Ru2AgCoAl4 (P4/mmm)

Ru2AgCoAl4 was modelled from Ru2IrCoAl4 (P4/mmm; itself made from RuAl by substitution) by replacing Ir by Ag.

VASP relaxed the cell in r2SCAN, with PBE PAW potentials (Al, Co, Ru_pv, Ag), a 450 eV cutoff, Gaussian smearing of 0.1 eV. A copy was also relaxed with the machine-learned potential SevenNet-0.

Computing times, on virtual CPUs of a shared Intel Xeon server
Method | k-points | One run
r2SCAN (VASP) | 9×9×6 | 3.3 min on 2 CPUs
SCAN (VASP) | 9×9×6 | 3.3 min on 2 CPUs
SevenNet-0 | n/a | under 1 s on 1 CPU
One run is the wall time to compute the 8-atom cell from scratch, at fixed geometry with those k-points, plus any analysis of its bands, orbitals and charges, which differs between methods.

The properties listed below are for a state with no moment on Co. The density of states is a broadened average over interpolated bands, and can be 20% or more from the value at the Fermi level itself.

The crystal is tetragonal (P4/mmm). Its primitive cell in extended XYZ format, in Å:
8
Lattice="4.2703 0 0 0 4.2703 0 0 0 5.8903" pbc="T T T"
Al 2.135 0 1.39
Al 2.135 0 4.5
Al 0 2.135 1.39
Al 0 2.135 4.5
Co 2.135 2.135 2.945
Ru 2.135 2.135 0
Ru 0 0 0
Ag 0 0 2.945

At 0 K, SevenNet-0 finds no imaginary vibration in a supercell of 64 atoms.

Property | r2SCAN | SevenNet-0
Formation energy (eV/atom) | −0.517 | −0.520
Volume per atom (Å³) | 13.43 | 13.65
Bulk modulus (GPa) | n/a | 154
Density of states at E_F (states/eV per atom) | 0.32 | n/a

It has no band gap in r2SCAN, and the states at the Fermi level are mainly Co d and Ru d.